Relaxed structures: Ta10MoW

Biaxial strain was applied to Ta10MoW in the (001) plane. Positive strain is tensile. Indices refer to the conventional cell of the ordered crystal (C2/m). The atoms and the rest of the lattice relaxed, so that the only stress is the imposed one.

Ta10MoW (C2/m), -1.5% biaxial strain in the (001) plane, relaxed in r2SCAN:
{"group": "C2/m", "cell": {"a": 5.624, "b": 9.085, "c": 8.618, "beta": 108.79}, "sites": [["Mo", "2d", 0, 0.5, 0.5], ["Ta", "4e", 0.25, 0.25, 0], ["Ta", "4i", 0.0004, 0.5, 0.1701], ["Ta", "4i", 0.0015, 0, 0.8312], ["Ta", "8j", 0.2351, 0.2513, 0.6625], ["W", "2c", 0, 0, 0.5]]}

Ta10MoW (C2/m), -1.5% biaxial strain in the (001) plane, relaxed in PBEsol:
{"group": "C2/m", "cell": {"a": 5.577, "b": 9.024, "c": 8.563, "beta": 108.83}, "sites": [["Mo", "2d", 0, 0.5, 0.5], ["Ta", "4e", 0.25, 0.25, 0], ["Ta", "4i", 0.0006, 0, 0.831], ["Ta", "4i", 0.0012, 0.5, 0.1702], ["Ta", "8j", 0.2375, 0.2511, 0.6627], ["W", "2c", 0, 0, 0.5]]}

Ta10MoW (C2/m), -1.5% biaxial strain in the (001) plane, relaxed in HSE06:
{"group": "C2/m", "cell": {"a": 5.647, "b": 9.074, "c": 8.618, "beta": 108.84}, "sites": [["Mo", "2c", 0, 0, 0.5], ["Ta", "4e", 0.25, 0.25, 0], ["Ta", "4i", 0.0011, 0, 0.8299], ["Ta", "4i", 0.0034, 0.5, 0.8317], ["Ta", "8j", 0.2313, 0.2481, 0.6619], ["W", "2d", 0, 0.5, 0.5]]}

Ta10MoW (C2/m), -0.75% biaxial strain in the (001) plane, relaxed in r2SCAN:
{"group": "C2/m", "cell": {"a": 5.667, "b": 9.155, "c": 8.559, "beta": 109.07}, "sites": [["Mo", "2d", 0, 0.5, 0.5], ["Ta", "4e", 0.25, 0.25, 0], ["Ta", "4i", 0.0001, 0.5, 0.1704], ["Ta", "4i", 0.0021, 0, 0.8311], ["Ta", "8j", 0.2351, 0.2512, 0.6623], ["W", "2c", 0, 0, 0.5]]}

Ta10MoW (C2/m), -0.75% biaxial strain in the (001) plane, relaxed in PBEsol:
{"group": "C2/m", "cell": {"a": 5.619, "b": 9.093, "c": 8.503, "beta": 109.05}, "sites": [["Mo", "2c", 0, 0, 0.5], ["Ta", "4e", 0.25, 0.25, 0], ["Ta", "4i", 0.0009, 0.5, 0.8309], ["Ta", "4i", 0.001, 0, 0.1705], ["Ta", "8j", 0.2377, 0.2489, 0.6627], ["W", "2d", 0, 0.5, 0.5]]}

Ta10MoW (C2/m), -0.75% biaxial strain in the (001) plane, relaxed in HSE06:
{"group": "C2/m", "cell": {"a": 5.69, "b": 9.143, "c": 8.56, "beta": 109.19}, "sites": [["Mo", "2c", 0, 0, 0.5], ["Ta", "4e", 0.25, 0.25, 0], ["Ta", "4i", 0.0016, 0, 0.8293], ["Ta", "4i", 0.0041, 0.5, 0.8316], ["Ta", "8j", 0.2309, 0.2481, 0.6615], ["W", "2d", 0, 0.5, 0.5]]}

Ta10MoW (C2/m), +0.75% biaxial strain in the (001) plane, relaxed in r2SCAN:
{"group": "C2/m", "cell": {"a": 5.753, "b": 9.293, "c": 8.45, "beta": 109.73}, "sites": [["Mo", "2d", 0, 0.5, 0.5], ["Ta", "4e", 0.25, 0.25, 0], ["Ta", "4i", 0.0009, 0.5, 0.8285], ["Ta", "4i", 0.0034, 0, 0.8308], ["Ta", "8j", 0.2357, 0.2512, 0.6622], ["W", "2c", 0, 0, 0.5]]}

Ta10MoW (C2/m), +0.75% biaxial strain in the (001) plane, relaxed in PBEsol:
{"group": "C2/m", "cell": {"a": 5.704, "b": 9.23, "c": 8.389, "beta": 109.6}, "sites": [["Mo", "2d", 0, 0.5, 0.5], ["Ta", "4e", 0.25, 0.25, 0], ["Ta", "4i", 0.0003, 0.5, 0.1712], ["Ta", "4i", 0.0019, 0, 0.8307], ["Ta", "8j", 0.2384, 0.2511, 0.6628], ["W", "2c", 0, 0, 0.5]]}

Ta10MoW (C2/m), +0.75% biaxial strain in the (001) plane, relaxed in HSE06:
{"group": "C2/m", "cell": {"a": 5.776, "b": 9.281, "c": 8.452, "beta": 109.81}, "sites": [["Mo", "2c", 0, 0, 0.5], ["Ta", "4e", 0.25, 0.25, 0], ["Ta", "4i", 0.0032, 0, 0.8275], ["Ta", "4i", 0.006, 0.5, 0.831], ["Ta", "8j", 0.2308, 0.2481, 0.6611], ["W", "2d", 0, 0.5, 0.5]]}

Ta10MoW (C2/m), +1.5% biaxial strain in the (001) plane, relaxed in r2SCAN:
{"group": "C2/m", "cell": {"a": 5.795, "b": 9.362, "c": 8.392, "beta": 110.11}, "sites": [["Mo", "2d", 0, 0.5, 0.5], ["Ta", "4e", 0.25, 0.25, 0], ["Ta", "4i", 0.0017, 0.5, 0.8278], ["Ta", "4i", 0.0043, 0, 0.8305], ["Ta", "8j", 0.2364, 0.2512, 0.6623], ["W", "2c", 0, 0, 0.5]]}

Ta10MoW (C2/m), +1.5% biaxial strain in the (001) plane, relaxed in PBEsol:
{"group": "C2/m", "cell": {"a": 5.746, "b": 9.299, "c": 8.334, "beta": 109.97}, "sites": [["Mo", "2d", 0, 0.5, 0.5], ["Ta", "4e", 0.25, 0.25, 0], ["Ta", "4i", 0.0002, 0.5, 0.8283], ["Ta", "4i", 0.0025, 0, 0.8306], ["Ta", "8j", 0.2387, 0.251, 0.6628], ["W", "2c", 0, 0, 0.5]]}

Ta10MoW (C2/m), +1.5% biaxial strain in the (001) plane, relaxed in HSE06:
{"group": "C2/m", "cell": {"a": 5.819, "b": 9.351, "c": 8.394, "beta": 110.22}, "sites": [["Mo", "2c", 0, 0, 0.5], ["Ta", "4e", 0.25, 0.25, 0], ["Ta", "4i", 0.1766, 0, 0.1693], ["Ta", "4i", 0.1782, 0.5, 0.1737], ["Ta", "8j", 0.07, 0.2481, 0.3389], ["W", "2d", 0, 0.5, 0.5]]}

Ta10MoW (C2/m), +1.5% biaxial strain in the (001) plane, other dimensions held, relaxed in r2SCAN:
{"group": "C2/m", "cell": {"a": 5.795, "b": 9.362, "c": 8.518, "beta": 109.64}, "sites": [["Mo", "2c", 0, 0, 0.5], ["Ta", "4e", 0.25, 0.25, 0], ["Ta", "4i", 0.0014, 0, 0.8283], ["Ta", "4i", 0.0038, 0.5, 0.8305], ["Ta", "8j", 0.2345, 0.2489, 0.6619], ["W", "2d", 0, 0.5, 0.5]]}

Ta10MoW (C2/m), +1.5% biaxial strain in the (001) plane, other dimensions held, relaxed in PBEsol:
{"group": "C2/m", "cell": {"a": 5.746, "b": 9.299, "c": 8.458, "beta": 109.56}, "sites": [["Mo", "2d", 0, 0.5, 0.5], ["Ta", "4e", 0.25, 0.25, 0], ["Ta", "4i", 0, 0.5, 0.1714], ["Ta", "4i", 0.0022, 0, 0.8304], ["Ta", "8j", 0.2374, 0.251, 0.6625], ["W", "2c", 0, 0, 0.5]]}

Ta10MoW (C2/m), +1.5% biaxial strain in the (001) plane, other dimensions held, relaxed in HSE06:
{"group": "C2/m", "cell": {"a": 5.819, "b": 9.351, "c": 8.523, "beta": 109.81}, "sites": [["Mo", "2c", 0, 0, 0.5], ["Ta", "4e", 0.25, 0.25, 0], ["Ta", "4i", 0.004, 0, 0.827], ["Ta", "4i", 0.0066, 0.5, 0.8305], ["Ta", "8j", 0.2292, 0.2482, 0.6607], ["W", "2d", 0, 0.5, 0.5]]}
